Relaxed structures: Ti2NbMo3N6

In Ti2NbMo3N6, one N atom in 24 (site 1 of 2) was replaced by B, C or As. All runs used one cell of 48 atoms, in which the atoms and the lattice relaxed.

Ti2NbMo3N6 (R3), relaxed in PBEsol:
{"group": "R3", "cell": {"a": 4.918, "c": 16.824}, "sites": [["Mo", "3a", 0, 0, 0.1678], ["Mo", "3a", 0, 0, 0.6656], ["Mo", "3a", 0, 0, 0.8328], ["N", "9b", 0.0006, 0.3258, 0.4172], ["N", "9b", 0.0006, 0.6636, 0.916], ["Nb", "3a", 0, 0, 0.0002], ["Ti", "3a", 0, 0, 0.3343], ["Ti", "3a", 0, 0, 0.4996]]}

Ti2NbMo3N6 (R3), relaxed in HSE06:
{"group": "R3", "cell": {"a": 4.922, "c": 16.791}, "sites": [["Mo", "3a", 0, 0, 0.1679], ["Mo", "3a", 0, 0, 0.6657], ["Mo", "3a", 0, 0, 0.8326], ["N", "9b", 0.0014, 0.6641, 0.9161], ["N", "9b", 0.0107, 0.3427, 0.0837], ["Nb", "3a", 0, 0, 0.0002], ["Ti", "3a", 0, 0, 0.3345], ["Ti", "3a", 0, 0, 0.4998]]}

B substituting for N (site 1 of 2) in Ti2NbMo3N6 (R3), 1 in 24, relaxed in r2SCAN:
48
Lattice="-4.9778 2.8722 -5.6288 4.9754 2.8711 -5.6273 -0.0003 -5.7457 -5.6293" pbc="T T T"
Mo -0.012 0.005 -14.049
N 0.818 -1.413 -12.678
N -1.65 -0.016 -12.674
N 0.809 1.433 -12.677
Nb -0.003 -2.871 -11.257
Mo -2.477 -1.441 -11.272
Mo 2.469 -1.421 -11.256
Nb 2.477 1.434 -11.252
Mo 0.009 2.866 -11.276
Nb -4.952 -2.876 -11.247
Ti -0.002 -0.006 -11.239
N 4.162 -1.398 -9.852
N -3.282 -2.898 -9.838
N 1.673 -2.922 -9.845
N -0.805 -1.4 -9.84
N -3.367 0.003 -9.843
N 1.585 0.002 -9.835
N -0.805 1.396 -9.849
N 1.679 2.914 -9.84
N -0.868 4.301 -9.839
Ti -2.5 -4.277 -8.467
Mo 2.479 -1.46 -8.454
Mo -2.492 -1.427 -8.455
Mo -0.009 2.864 -8.455
Mo 0.01 -2.874 -8.422
Ti -0.007 0.009 -8.447
Mo -2.456 1.424 -8.426
Mo 2.491 1.43 -8.433
N 3.321 0 -7.051
N -4.121 1.416 -7.056
N 0.85 -4.285 -7.041
N -1.651 -2.871 -7.046
N 0.812 -1.442 -7.047
N -1.655 0.011 -7.033
N 0.825 1.415 -7.039
N -1.673 2.868 -7.048
B 3.293 2.883 -7.047
Ti -0.001 -2.87 -5.615
Nb 2.482 -1.433 -5.625
Mo 0.005 -0.012 -5.644
Ti -2.491 1.435 -5.615
Ti 2.477 1.407 -5.596
N -0.816 -1.476 -4.202
N 1.705 0.024 -4.214
N -0.871 1.438 -4.217
Ti -0.002 -2.873 -2.819
Mo -0.014 -0.003 -2.829
Ti 2.489 1.439 -2.82

B substituting for N (site 1 of 2) in Ti2NbMo3N6 (R3), 1 in 24, relaxed in PBEsol:
48
Lattice="-4.9324 2.8449 -5.617 4.932 2.8448 -5.6167 -0.0001 -5.6957 -5.62" pbc="T T T"
Mo -0.006 0.003 -14.023
N 0.817 -1.406 -12.655
N -1.634 -0.018 -12.655
N 0.803 1.42 -12.652
Mo -2.454 -1.426 -11.253
Mo 0.004 2.841 -11.256
Nb -4.905 -2.854 -11.222
Nb 0.002 -2.848 -11.234
Mo 2.446 -1.41 -11.234
Ti -0.003 -0.009 -11.218
Nb 2.461 1.42 -11.232
N -3.25 -2.864 -9.82
N 1.662 -2.886 -9.823
N -0.806 -1.395 -9.818
N 4.118 -1.393 -9.832
N -3.327 -0.005 -9.822
N 1.581 -0.007 -9.818
N -0.797 1.393 -9.825
N 1.657 2.88 -9.821
N -0.85 4.257 -9.817
Ti -2.479 -4.238 -8.456
Mo 0.002 -2.854 -8.407
Mo -2.467 -1.421 -8.436
Mo 2.462 -1.438 -8.436
Ti -0.003 0.006 -8.432
Mo -2.445 1.416 -8.411
Mo 2.456 1.407 -8.423
Mo -0.001 2.837 -8.435
N 0.841 -4.251 -7.029
N -1.636 -2.852 -7.033
N 0.805 -1.43 -7.035
N -1.638 0.009 -7.026
N 3.294 0.002 -7.038
N -4.088 1.402 -7.04
N 0.82 1.401 -7.026
N -1.655 2.842 -7.033
B 3.266 2.854 -7.037
Ti 0 -2.848 -5.605
Nb 2.464 -1.425 -5.617
Mo 0 -0.011 -5.636
Ti -2.465 1.419 -5.606
Ti 2.455 1.392 -5.584
N -0.808 -1.452 -4.192
N 1.681 0.019 -4.21
N -0.855 1.417 -4.206
Ti -0.002 -2.849 -2.815
Mo 0.002 0 -2.825
Ti 2.466 1.42 -2.816

B substituting for N (site 1 of 2) in Ti2NbMo3N6 (R3), 1 in 24, relaxed in HSE06:
48
Lattice="-4.9409 2.8498 -5.603 4.9377 2.8495 -5.6004 -0.0013 -5.701 -5.6026" pbc="T T T"
Mo -0.005 0.009 -13.982
N 0.808 -1.402 -12.616
N -1.639 -0.014 -12.615
N 0.803 1.422 -12.616
Nb -4.92 -2.855 -11.194
Nb -0.008 -2.847 -11.204
Mo -2.455 -1.43 -11.219
Mo 2.451 -1.404 -11.199
Ti -0.004 -0.008 -11.185
Nb 2.458 1.423 -11.201
Mo 0.009 2.845 -11.222
N -3.26 -2.881 -9.794
N 1.659 -2.901 -9.8
N -0.797 -1.388 -9.792
N 4.133 -1.386 -9.804
N -3.344 0.005 -9.8
N 1.569 0.005 -9.789
N -0.802 1.381 -9.804
N 1.669 2.892 -9.794
N -0.865 4.271 -9.791
Ti 2.463 -4.272 -8.407
Ti -2.483 -4.241 -8.427
Mo 0.017 -2.852 -8.382
Mo 2.454 -1.451 -8.414
Mo -2.48 -1.417 -8.416
Ti -0.006 0.015 -8.405
Mo -2.434 1.414 -8.388
Mo 2.475 1.416 -8.397
Mo -0.012 2.839 -8.416
N 0.839 -4.253 -7.005
N -1.638 -2.847 -7.014
N 0.806 -1.432 -7.013
N -1.645 0.01 -7.003
N 3.295 0 -7.017
N -4.092 1.406 -7.025
N 0.817 1.409 -7.004
N -1.66 2.845 -7.016
B 3.266 2.862 -7.016
Ti -0.002 -2.848 -5.588
Nb 2.462 -1.421 -5.599
Mo 0.004 -0.013 -5.617
Ti -2.474 1.422 -5.59
Ti 2.461 1.399 -5.569
N -0.811 -1.47 -4.184
N 1.694 0.028 -4.196
N -0.868 1.43 -4.197
Ti -0.002 -2.85 -2.802
Mo -0.013 -0.006 -2.819

C substituting for N (site 1 of 2) in Ti2NbMo3N6 (R3), 1 in 24, relaxed in r2SCAN:
48
Lattice="-4.9685 2.8676 -5.6235 4.9659 2.8667 -5.6217 -0.0005 -5.7367 -5.6238" pbc="T T T"
Mo -0.007 0.003 -14.038
N 0.82 -1.414 -12.664
N -1.647 -0.016 -12.662
N 0.808 1.427 -12.664
Mo -2.48 -1.435 -11.262
Mo 2.478 -1.44 -11.264
Mo 0.01 2.86 -11.263
Nb -4.964 -2.868 -11.246
Nb -0.004 -2.87 -11.244
Ti -0.002 -0.001 -11.228
Nb 2.473 1.433 -11.238
N -3.284 -2.903 -9.831
N 1.673 -2.916 -9.836
N -0.804 -1.397 -9.834
N 4.158 -1.397 -9.841
N -3.361 0.003 -9.833
N 1.596 0 -9.83
N -0.806 1.391 -9.836
N 1.679 2.908 -9.828
N -0.872 4.3 -9.836
Ti -2.484 -4.294 -8.441
Mo 0.005 -2.864 -8.414
Mo -2.485 -1.432 -8.447
Mo 2.479 -1.447 -8.449
Ti -0.007 0 -8.44
Ti 4.962 -0.002 -8.438
Mo -2.464 1.429 -8.416
Mo 2.5 1.443 -8.409
Mo -0.014 2.864 -8.446
N 0.84 -4.281 -7.04
N -1.646 -2.871 -7.038
N 0.811 -1.439 -7.039
N -1.652 0.014 -7.031
N 3.316 0.005 -7.04
N -4.121 1.415 -7.044
N 0.829 1.416 -7.039
N -1.675 2.864 -7.038
C 3.291 2.869 -7.039
Ti 0.001 -2.865 -5.608
Nb 2.478 -1.431 -5.619
Mo 0.005 -0.006 -5.637
Ti -2.488 1.435 -5.604
Ti 2.477 1.427 -5.606
N -0.811 -1.476 -4.204
N 1.691 0.032 -4.209
N -0.873 1.434 -4.21
Mo -0.022 -0.007 -2.817
Ti 2.487 1.434 -2.819

C substituting for N (site 1 of 2) in Ti2NbMo3N6 (R3), 1 in 24, relaxed in PBEsol:
48
Lattice="-4.925 2.8417 -5.6089 4.9239 2.8414 -5.6081 -0.0003 -5.6871 -5.6106" pbc="T T T"
Mo -0.004 0.001 -14.004
N 0.818 -1.405 -12.633
N -1.632 -0.017 -12.634
N 0.803 1.416 -12.632
Nb -4.919 -2.845 -11.216
Nb -0.003 -2.845 -11.216
Mo -2.457 -1.424 -11.236
Mo 2.458 -1.425 -11.237
Ti -0.002 -0.004 -11.202
Nb 2.458 1.418 -11.211
Mo 0.004 2.837 -11.236
N -3.254 -2.868 -9.805
N 1.661 -2.879 -9.811
N -0.805 -1.391 -9.806
N 4.115 -1.39 -9.814
N -3.323 -0.004 -9.808
N 1.591 -0.006 -9.806
N -0.798 1.389 -9.808
N 1.657 2.877 -9.804
N -0.855 4.258 -9.807
Ti -2.465 -4.258 -8.423
Mo 0.004 -2.844 -8.395
Mo -2.464 -1.42 -8.423
Mo 2.458 -1.43 -8.425
Ti -0.002 0 -8.42
Mo -2.452 1.416 -8.396
Mo 2.466 1.424 -8.392
Mo -0.004 2.839 -8.422
N 0.833 -4.246 -7.022
N -1.632 -2.85 -7.023
N 0.804 -1.426 -7.023
N -1.636 0.013 -7.018
N 3.289 0.007 -7.025
N -4.087 1.402 -7.025
N 0.823 1.403 -7.02
N -1.658 2.838 -7.023
C 3.266 2.843 -7.024
Ti -0.001 -2.842 -5.595
Nb 2.461 -1.421 -5.606
Mo 0.001 -0.006 -5.625
Ti -2.463 1.421 -5.593
Ti 2.459 1.414 -5.593
N -0.803 -1.452 -4.191
N 1.668 0.027 -4.201
N -0.857 1.415 -4.197
Ti -0.001 -2.844 -2.811
Mo -0.01 -0.003 -2.809
Ti 2.462 1.42 -2.813

C substituting for N (site 1 of 2) in Ti2NbMo3N6 (R3), 1 in 24, relaxed in HSE06:
48
Lattice="-4.9305 2.8451 -5.5975 4.9275 2.8453 -5.5948 -0.0016 -5.6928 -5.5973" pbc="T T T"
Mo -0.005 0.006 -13.971
N 0.81 -1.404 -12.604
N -1.635 -0.014 -12.603
N 0.802 1.415 -12.602
Nb -4.928 -2.848 -11.193
Nb -0.008 -2.845 -11.191
Mo -2.459 -1.427 -11.208
Mo 2.457 -1.427 -11.208
Ti -0.004 -0.002 -11.175
Nb 2.455 1.422 -11.186
Mo 0.01 2.84 -11.208
N -3.261 -2.886 -9.786
N 1.658 -2.896 -9.792
N -0.795 -1.385 -9.787
N 4.128 -1.384 -9.794
N -3.338 0.005 -9.789
N 1.581 0.004 -9.785
N -0.802 1.377 -9.791
N 1.669 2.887 -9.782
N -0.868 4.271 -9.788
Ti -2.467 -4.261 -8.4
Mo 0.009 -2.846 -8.374
Mo -2.471 -1.421 -8.408
Mo 2.457 -1.437 -8.409
Ti -0.007 0.003 -8.398
Ti 4.924 -0.002 -8.396
Mo -2.443 1.417 -8.376
Mo 2.479 1.431 -8.371
Mo -0.014 2.839 -8.407
N 0.83 -4.249 -7.004
N -1.633 -2.848 -7.006
N 0.804 -1.431 -7.007
N -1.642 0.013 -7
N 3.288 0.006 -7.007
N -4.089 1.406 -7.012
N 0.822 1.407 -7.004
N -1.661 2.84 -7.007
C 3.266 2.846 -7.006
Ti -0.001 -2.842 -5.581
Nb 2.457 -1.418 -5.592
Mo 0.005 -0.009 -5.61
Ti -2.47 1.424 -5.578
Ti 2.46 1.418 -5.579
N -0.806 -1.47 -4.184
N 1.681 0.034 -4.19
N -0.869 1.426 -4.192
Mo -0.02 -0.006 -2.806
Ti 2.464 1.425 -2.804

As substituting for N (site 1 of 2) in Ti2NbMo3N6 (R3), 1 in 24, relaxed in r2SCAN:
48
Lattice="-5.0297 2.8873 -5.6523 5.0338 2.892 -5.6535 -0.002 -5.8 -5.6633" pbc="T T T"
Mo 0.021 0.023 -14.098
N -1.65 -0.024 -12.778
N 0.814 -1.424 -12.739
N 0.818 1.454 -12.723
Nb 0.015 -2.909 -11.307
Mo -2.464 -1.411 -11.326
Mo 2.47 -1.367 -11.273
Ti -0.034 -0.046 -11.294
Nb -2.487 1.382 -11.322
Mo -0.029 2.926 -11.338
Nb -4.932 -2.931 -11.227
N 1.697 -2.973 -9.897
N -3.287 -2.872 -9.93
N -0.809 -1.43 -9.876
N 4.212 -1.411 -9.877
N 1.549 -0.055 -9.945
N -3.399 0.004 -9.888
N -0.814 1.394 -9.915
N 1.66 2.93 -9.902
N -0.864 4.336 -9.857
Ti -2.622 -4.169 -8.578
Mo 0.027 -2.916 -8.455
Mo 2.459 -1.47 -8.498
Mo -2.533 -1.45 -8.487
Ti -5.017 -0.02 -8.495
Ti 0.015 -0.008 -8.487
Mo 2.284 1.244 -8.522
Mo -2.492 1.465 -8.467
Mo 0.004 2.857 -8.49
Ti -2.525 4.306 -8.469
As 3.345 2.86 -7.183
N -1.67 -2.881 -7.084
N -1.681 0.007 -7.077
N 3.336 -0.038 -7.123
N -4.124 1.427 -7.09
N 0.881 -4.309 -7.04
N 0.81 -1.47 -7.045
N 0.802 1.406 -7.031
N -1.667 2.883 -7.047
Mo -0.081 -0.035 -5.655
Ti -2.466 1.401 -5.651
Ti -0.014 -2.908 -5.629
Nb -2.49 -1.435 -5.645
Ti 2.516 1.343 -5.547
N 1.774 -0.027 -4.303
N -0.837 -1.524 -4.209
N -0.868 1.479 -4.225
Mo 0.27 0.08 -2.874

As substituting for N (site 1 of 2) in Ti2NbMo3N6 (R3), 1 in 24, relaxed in PBEsol:
48
Lattice="-4.9703 2.8589 -5.6513 4.9741 2.8622 -5.6529 -0.001 -5.7394 -5.6614" pbc="T T T"
Mo -0.018 0.003 -14.097
N -1.642 -0.023 -12.753
N 0.806 -1.405 -12.737
N 0.808 1.434 -12.739
Mo -2.463 -1.429 -11.33
Mo 2.417 -1.336 -11.255
Ti -0.022 -0.02 -11.292
Nb -2.472 1.391 -11.313
Mo -0.01 2.87 -11.334
Nb -4.845 -2.876 -11.222
N 1.669 -2.924 -9.88
N -3.243 -2.841 -9.896
N -0.811 -1.419 -9.889
N 4.156 -1.395 -9.877
N -3.347 -0.005 -9.885
N 1.535 -0.033 -9.909
N -0.805 1.395 -9.895
N 1.654 2.897 -9.896
N -0.845 4.284 -9.869
Ti -2.558 -4.163 -8.59
Mo -0.002 -2.887 -8.458
Mo 2.464 -1.454 -8.486
Mo -2.468 -1.417 -8.487
Ti -0.015 -0.013 -8.49
Mo 2.342 1.266 -8.539
Mo -2.472 1.423 -8.463
Mo 0.014 2.854 -8.487
Ti -2.466 4.286 -8.468
N 0.868 -4.276 -7.073
N -1.654 -2.853 -7.079
N 0.805 -1.457 -7.069
N -1.65 0.006 -7.066
N 3.308 -0.028 -7.102
N -4.09 1.409 -7.079
N 0.804 1.387 -7.068
As 3.287 2.845 -7.114
N -1.647 2.855 -7.068
Nb -2.492 -1.423 -5.658
Mo -0.026 -0.027 -5.675
Ti -2.449 1.405 -5.655
Ti -0.007 -2.881 -5.638
Nb 0.02 2.856 -5.649
Ti 2.454 1.319 -5.538
N 1.738 -0.023 -4.253
N -0.815 -1.485 -4.233
N -0.849 1.437 -4.235
Mo 0.183 0.025 -2.895
Ti -0.002 -2.858 -2.838

As substituting for N (site 1 of 2) in Ti2NbMo3N6 (R3), 1 in 24, relaxed in HSE06:
48
Lattice="-4.9911 2.8667 -5.6228 4.9976 2.8684 -5.6277 0.0017 -5.7582 -5.637" pbc="T T T"
Mo 0.025 -0.009 -14.033
N 0.811 -1.423 -12.665
N -1.633 -0.026 -12.706
N 0.817 1.437 -12.676
Mo -2.449 -1.403 -11.266
Nb -2.458 1.371 -11.266
Mo -0.033 2.893 -11.286
Nb -4.89 -2.896 -11.174
Mo 2.47 -1.351 -11.22
Ti -0.026 -0.049 -11.238
N 1.687 -2.958 -9.854
N -3.258 -2.851 -9.873
N 1.539 -0.064 -9.896
N -0.802 1.378 -9.866
N 1.652 2.907 -9.855
N -0.792 -1.42 -9.838
N 4.2 -1.405 -9.831
N -3.371 0.008 -9.842
N -0.859 4.304 -9.82
Ti -2.613 -4.144 -8.534
Mo 2.43 -1.47 -8.456
Ti -4.973 -0.007 -8.454
Mo 2.26 1.232 -8.483
Mo 0.029 -2.879 -8.414
Mo -2.497 -1.432 -8.447
Ti 0.029 -0.013 -8.444
Mo -2.466 1.448 -8.425
Mo 0.002 2.853 -8.45
Ti -2.51 4.271 -8.424
As 3.325 2.834 -7.155
N 3.312 -0.038 -7.098
N -4.092 1.417 -7.059
N 0.868 -4.273 -7.007
N -1.653 -2.859 -7.049
N 0.811 -1.457 -7.005
N -1.669 0.005 -7.034
N 0.797 1.402 -7.005
N -1.656 2.857 -7.008
Ti -0.007 -2.893 -5.603
Nb -2.477 -1.432 -5.616
Mo -0.08 -0.018 -5.622
Ti -2.447 1.388 -5.622
Nb 0.018 2.853 -5.617
Ti 2.497 1.334 -5.521
N 1.771 -0.028 -4.286
N -0.832 -1.515 -4.189
N -0.87 1.475 -4.195
Mo 0.281 0.086 -2.86
